Relaxed structures: ScN

The outermost plane of Sc on both faces of a (110) film of ScN was replaced by Ti, Zr or Ta. The film has 12 atoms in its cell. They relaxed, at the in-plane lattice that an earlier step gave it.

A (110) film of ScN, about 10 Å thick, relaxed in PBEsol (GPAW):
12
Lattice="3.1626 0 0 0 4.4726 0 0 0 20.9066" pbc="T T F"
Sc 1.581 0 6.631
N 1.581 2.236 6.624
N 0 0 7.988
Sc 0 2.236 7.995
Sc 1.581 0 9.721
N 1.581 2.236 9.731
N 0 0 11.175
Sc 0 2.236 11.185
Sc 1.581 0 12.912
N 1.581 2.236 12.919
N 0 0 14.283
Sc 0 2.236 14.275

A (110) film of ScN, about 10 Å thick, with Ti for the outermost Sc, spin-polarized, relaxed in PBEsol (GPAW):
12
Lattice="3.1626 0 0 0 4.4726 0 0 0 20.6771" pbc="T T F"
N 1.581 2.236 6.511
Ti 1.581 0 6.641
N 0 0 7.847
Sc 0 2.236 7.896
Sc 1.581 0 9.622
N 1.581 2.236 9.604
N 0 0 11.073
Sc 0 2.236 11.055
Sc 1.581 0 12.781
N 1.581 2.236 12.83
Ti 0 2.236 14.036
N 0 0 14.166

A (110) film of ScN, about 10 Å thick, with Zr for the outermost Sc, relaxed in PBEsol (GPAW):
12
Lattice="3.1626 0 0 0 4.4726 0 0 0 20.6771" pbc="T T F"
Zr 1.581 0 6.49
N 1.581 2.236 6.458
N 0 0 7.888
Sc 0 2.236 7.941
Sc 1.581 0 9.608
N 1.581 2.236 9.575
N 0 0 11.102
Sc 0 2.236 11.069
Sc 1.581 0 12.736
N 1.581 2.236 12.789
N 0 0 14.219
Zr 0 2.236 14.187

A (110) film of ScN, about 10 Å thick, with Ta for the outermost Sc, relaxed in PBEsol (GPAW):
12
Lattice="3.1626 0 0 0 4.4726 0 0 0 20.6771" pbc="T T F"
N 1.581 2.236 6.465
Ta 1.581 0 6.569
N 0 0 7.892
Sc 0 2.236 7.945
Sc 1.581 0 9.593
N 1.581 2.236 9.578
N 0 0 11.099
Sc 0 2.236 11.084
Sc 1.581 0 12.732
N 1.581 2.236 12.785
Ta 0 2.236 14.108
N 0 0 14.212
